Computed properties of MoW3Si8 (C2/m)

This crystal was built from TaW3Si8 (C2/m; itself made from WSi2 by substitution) by replacing Ta by Mo.

The geometry is from PBE (VASP, 450 eV cutoff) under symmetry constraints. Values from the machine-learned potential MACE-MPA-0 follow a separate relaxation.

Computing times, on virtual CPUs of a shared server
Method | k-points | One run
PBE (VASP) | 10×10×3 | 3.8 min on 2 CPUs
MACE-MPA-0 | n/a | under 1 s on 1 CPU
One run is the wall time to compute the 12-atom cell from scratch, at fixed geometry with those k-points, plus any analysis of its bands, orbitals and charges, which differs between methods.

The density of states is a broadened average over interpolated bands, and can be 20% or more from the value at the Fermi level itself.

Formation energy (eV/atom): PBE gives −0.376, MACE-MPA-0 gives −0.400
Volume per atom (Å³): PBE gives 13.66, MACE-MPA-0 gives 13.52
Bulk modulus (GPa): MACE-MPA-0 gives 295
Density of states within 0.4 eV of E_F (states/eV per atom): PBE gives 0.13

It has no band gap in PBE, and the states at the Fermi level are mainly W d and Mo d.

At 0 K, MACE-MPA-0 finds no imaginary vibration in a supercell of 48 atoms.

The crystal is monoclinic (C2/m). Its primitive cell in POSCAR format:
MoW3Si8
1.0
4.2518 -1.6133 0.008
4.2518 1.6133 0.008
-3.6241 0 11.9391
Si Mo W
8 1 3
Direct
0.4996 0.4996 0.8344
0.2516 0.2516 0.9165
0.7484 0.7484 0.0835
0.5004 0.5004 0.1656
0.9985 0.9985 0.3333
0.7509 0.7509 0.4163
0.2491 0.2491 0.5837
0.0015 0.0015 0.6667
0 0 0
0.7503 0.7503 0.7503
0.2497 0.2497 0.2497
0.5 0.5 0.5